CoNi2Ag3 (Cm)

This crystal was built from CoNi2Cu3 (Cm; itself made from Cu by substitution) by replacing Cu by Ag.

How was it computed?
The geometry is from PBEsol (VASP, 500 eV cutoff) under symmetry constraints. Single-point runs followed with r2SCAN (VASP) and all-electron LDA (FLEUR). Values from the machine-learned potential PET-OMat-S follow a separate relaxation.

Computing times, on virtual CPUs of a shared server
Method | k-points | One run
PBEsol (VASP) | 10×10×7 | not given
LDA (FLEUR) | 10×10×7 | 28 min on 8 CPUs
r2SCAN (VASP) | 10×10×7 | not given
PET-OMat-S | n/a | under 1 s on 1 CPU
One run is the wall time to compute the 6-atom cell from scratch, at fixed geometry with those k-points, plus any analysis of its bands, orbitals and charges, which differs between methods.

A machine-learned potential finds that this structure, once disturbed, distorts and gains at least 117 meV per atom. The density of states is a broadened average over interpolated bands, and can be 20% or more from the value at the Fermi level itself. The spins were started parallel, and another order may lie lower.

Where are the atoms?
The crystal is monoclinic, Cm (No. 8), with a = 7.065 Å, b = 4.456 Å, c = 5.293 Å, β = 97.1°. Its sites are Co 2a (0.992, 0, 0.475); Ni 2a (0.999, 0, 0.026), 2a (0.675, 0, 0.159); Ag 2a (0.670, 0, 0.656), 2a (0.334, 0, 0.848), 2a (0.329, 0, 0.337).

What does the calculation predict?
Property | Method and value
Formation energy (eV/atom) | PBEsol gives 0.395, PET-OMat-S gives 0.380
Spin moment per atom (μB) | PBEsol gives 0.43, r2SCAN gives 0.47, LDA gives 0.41
Volume per atom (Å³) | PBEsol gives 13.78, PET-OMat-S gives 14.54
Density of states at E_F (states/eV per atom) | PBEsol gives 1.43, r2SCAN gives 0.73, LDA gives 1.59

It has no band gap in PBEsol, and the states at the Fermi level are mainly Ni d and Co d. The force field EAM has no result, as it relaxes the crystal to another structure.

What is known of its stability?
At 0 K, PET-OMat-S finds it unstable against strain. In PBEsol it is unstable against its elements.